Computed properties of Sr4SiGeO8 (Cmmm)

This crystal was built from Ca2SiO4 (I4/mmm) by replacing Ca by Sr, then replacing 50% of the Si by Ge in an ordered pattern.

How was it computed?
HSE06: hybrid DFT (VASP), gave the structure
r2SCAN: meta-GGA DFT (VASP), relaxed for itself
MACE-MPA-0: machine-learned potential, relaxed for itself

Computing times, on virtual CPUs of a shared Intel Xeon server
Method | k-points | One run
HSE06 (VASP) | 3×3×3 | 12 min on 16 CPUs
r2SCAN (VASP) | 5×5×5 | 3.2 min on 2 CPUs
rSCAN (VASP) | 5×5×5 | 3.4 min on 4 CPUs
DD-r2SCANH (VASP) | 3×3×3 | 5.1 min on 16 CPUs
HSE06+BSE (VASP) | 5×4×5 | 21 min on 16 CPUs
MACE-MPA-0 | n/a | under 1 s on 1 CPU
One run is the wall time to compute the 14-atom cell from scratch, at fixed geometry with those k-points, plus any analysis of its bands, orbitals and charges, which differs between methods. One run of DD-r2SCANH (VASP) leaves out the run for its permittivity. Semilocal runs correct the energies, forces and stresses of HSE06 (VASP) for a coarse k-mesh, and a single run's time leaves them out. The time of a method with +BSE in its name includes its semilocal bands and screening, but not the run whose gap it borrows.

The HSE06 k-mesh is coarse, which can put its gap about 0.05 eV off.

What does the calculation predict?
Band gap (eV): HSE06 gives 5.23, r2SCAN gives 4.06
Formation energy (eV/atom): HSE06 gives −2.726, r2SCAN gives −2.907, MACE-MPA-0 gives −2.764
Volume per atom (Å³): HSE06 gives 12.46, r2SCAN gives 12.52, MACE-MPA-0 gives 12.90
Bulk modulus (GPa): MACE-MPA-0 gives 122
Harmonic-mean electron mass (m_e): HSE06 gives 0.411, r2SCAN gives 0.440
Shear modulus (GPa): MACE-MPA-0 gives 77

In HSE06 the gap is direct in this ordered cell; the valence edge is mainly O p. The force field rigid-ion Morse disagrees on the shear modulus, giving 56 GPa. Excitons were added by the Bethe-Salpeter equation (HSE06+BSE, in VASP), on PBEsol bands moved rigidly to the gap of HSE06. The equation's k-mesh and limited bands can put its refractive index 5% off, or 10% near the absorption edge. HSE06's gap is often 1 to 3 eV too narrow in a wide-gap crystal, and about 1 eV in a thin film, which puts the excitons too low by as much, and an index up to 15% too high. In HSE06+BSE, the mean refractive index at 589 nm is 2.00.

What is known of its stability?
At 0 K, N12 in the program VASP finds no imaginary vibration at the zone centre.

Where are the atoms?
Orthorhombic, Cmmm (No. 65), with a = 5.326 Å, b = 12.301 Å, c = 5.326 Å
O 8o (0.257, 0, 0.257), 4i (0, 0.1526, 0), 4j (0, 0.3532, 1/2)
Ge 2a (0, 0, 0)
Si 2c (0, 1/2, 1/2)
Sr 4i (0, 0.3567, 0), 4j (0, 0.1450, 1/2)

Si has 6 O at 1.81 to 1.83 Å; Ge has 6 O at 1.88 to 1.93 Å.